Crystal record: Cr3MnP4O16 (Pm)

The starting structure is Materials Project mp-775116.

Method
VASP relaxed the atoms and the lattice in PBE+U, with PBE PAW potentials (O, P, Cr_pv, Mn_pv), a 520 eV cutoff, Gaussian smearing of 0.05 eV, U = 3.7 eV on Cr d, U = 3.9 eV on Mn d and 5×4×2 k-points along the computed cell's own vectors. r2SCAN was run once at that geometry, with no U, from the same starting spins. Its potential for Cr has the 3p shell in the core. The spins are collinear and spin–orbit coupling is left out, so no moment has an orbital part. An atom's moment is the part within a sphere round it, so the atoms' moments needn't add up to the cell's. In a test, such moments on V to Ni lay typically 0.2 to 0.4 μB from measured ordered moments. In a test, a search of spin orders like the one below ended with antiparallel spins for three in four known antiferromagnets, and with parallel ones for seven in eight ferromagnets.

Computing times, on virtual CPUs of a shared server
Method | k-points | Work | Runs | Total CPU time
PBE+U (VASP) | 5×4×2 | 1 cell of 24 atoms, relaxed | 4 | 94 min
r2SCAN (VASP) | 5×4×2 | 1 cell of 24 atoms, fixed geometry | 1 | 70 min
A total includes any relaxation, mostly from another method's geometry, and further runs for band edges, spin states, other properties or references, whose cells and meshes can differ.

The PBE+U formation energy is against the pure elements, each relaxed by the same method but with no U on Cr or Mn. It includes the fitted corrections of Wang et al. (2021) that the Materials Project uses: −0.687 eV for each O, −1.999 eV for each Cr and −1.668 eV for each Mn. In a test on known compounds, such values lay typically 0.05 eV per atom from measured enthalpies, and over 0.18 in one case of ten. It doesn't show whether the crystal is stable against other compounds.

Results
Property | Method and value
Net spin moment of the 24-atom cell | PBE+U gives 13.00 μB, r2SCAN gives 13.01 μB
Formation energy | PBE+U gives −2.534 eV/atom
Volume | PBE+U gives 11.47 Å³ per atom

In PBE+U the state given has parallel spins, and a gap at the computed k-points. Its spins started with sizes of 4 μB on Cr and 5 μB on Mn. The crystal was first relaxed from a start with parallel spins, and two other patterns of signs were then tried at that geometry. The first state is the one given. The nearest other had antiparallel spins that don't cancel, with a net moment of 1.00 μB for this cell, and lay 3 meV per atom of Cr or Mn above it. So small a difference leaves the true order open. The relaxation kept the symmetry of the atoms and their starting spins. Any distortions of under 0.02 Å were then averaged out.

Structure
The crystal is monoclinic (Pm). Its 24-atom cell in extended XYZ format, in Å:
24
Lattice="4.8054 0 -0.0061 0 5.8068 0 -0.1331 0 9.862" pbc="T T T"
O 3.905 2.903 5.518
O 3.473 1.716 3.289
O 3.473 4.09 3.289
O 3.721 0 6.043
O 3.396 0 1.153
O 3.567 1.704 8.211
O 3.567 4.102 8.211
O 3.274 2.903 0.596
O 1.5 0 9.263
O 1.165 4.59 1.612
O 1.165 1.217 1.612
O 1.33 2.903 8.734
O 0.917 2.903 3.785
O 1.159 4.609 6.568
O 1.159 1.198 6.568
O 0.72 0 4.326
P 4.226 2.903 4.03
P 2.833 2.903 8.972
P 1.865 0 0.909
P 0.418 0 5.828
Cr 2.549 0 7.605
Cr 2.123 2.903 2.222
Cr 0.145 2.903 7.192
Mn 4.416 0 2.736

Spin moments in μB, in the same order of atoms:
PBE+U: 0.00 −0.01 −0.01 0.00 −0.04 −0.03 −0.03 −0.01 −0.01 0.01 0.01 0.00 0.00 −0.03 −0.03 −0.02 0.01 0.01 0.01 0.01 2.93 2.94 2.93 3.91
r2SCAN: 0.01 0.01 0.01 0.01 −0.01 −0.01 −0.01 0.01 0.00 0.03 0.03 0.01 0.01 −0.01 −0.01 0.00 0.01 0.01 0.01 0.01 2.88 2.89 2.88 3.79